Relaxed structures: CdHgSSe

One point defect at a time was put into CdHgSSe: Se-on-Hg antisite; Se vacancy. The perfect cell has 32 atoms. Its lattice was held, and the atoms relaxed.

A neutral Se-on-Hg antisite in CdHgSSe (Pmm2), 32-atom cell, relaxed in PBE (VASP):
{"group": "Fmm2", "cell": {"a": 17.258, "b": 17.286, "c": 12.186}, "sites": [["Cd", "16e", 0.1266, 0.1208, 0.7324], ["Cd", "16e", 0.1342, 0.1231, 0.2568], ["Hg", "4a", 0, 0, 0.5108], ["Hg", "8b", 0.25, 0.25, 0.0243], ["Hg", "8c", 0, 0.2317, 0.4642], ["Hg", "8d", 0.2302, 0, 0.9835], ["S", "8c", 0, 0.1139, 0.161], ["S", "8c", 0, 0.1307, 0.6187], ["S", "16e", 0.2471, 0.1202, 0.1219], ["Se", "4a", 0, 0, 0.0701], ["Se", "8d", 0.108, 0, 0.8599], ["Se", "8d", 0.13, 0, 0.3867], ["Se", "16e", 0.1333, 0.2445, 0.8697]]}

A neutral Se vacancy in CdHgSSe (Pmm2), 32-atom cell, relaxed in PBE (VASP):
{"group": "Fmm2", "cell": {"a": 17.258, "b": 17.286, "c": 12.186}, "sites": [["Cd", "8c", 0, 0.1279, 0.3765], ["Cd", "8c", 0, 0.1476, 0.8431], ["Cd", "16e", 0.2491, 0.1201, 0.373], ["Hg", "8d", 0.081, 0, 0.1138], ["Hg", "8d", 0.1331, 0, 0.6221], ["Hg", "16e", 0.1309, 0.2415, 0.1361], ["S", "16e", 0.1238, 0.1215, 0.2577], ["S", "16e", 0.1275, 0.1251, 0.7487], ["Se", "4a", 0, 0, 0.5033], ["Se", "8b", 0.25, 0.25, 0.4964], ["Se", "8c", 0, 0.2461, 0.0067], ["Se", "8d", 0.231, 0, 0.0095]]}
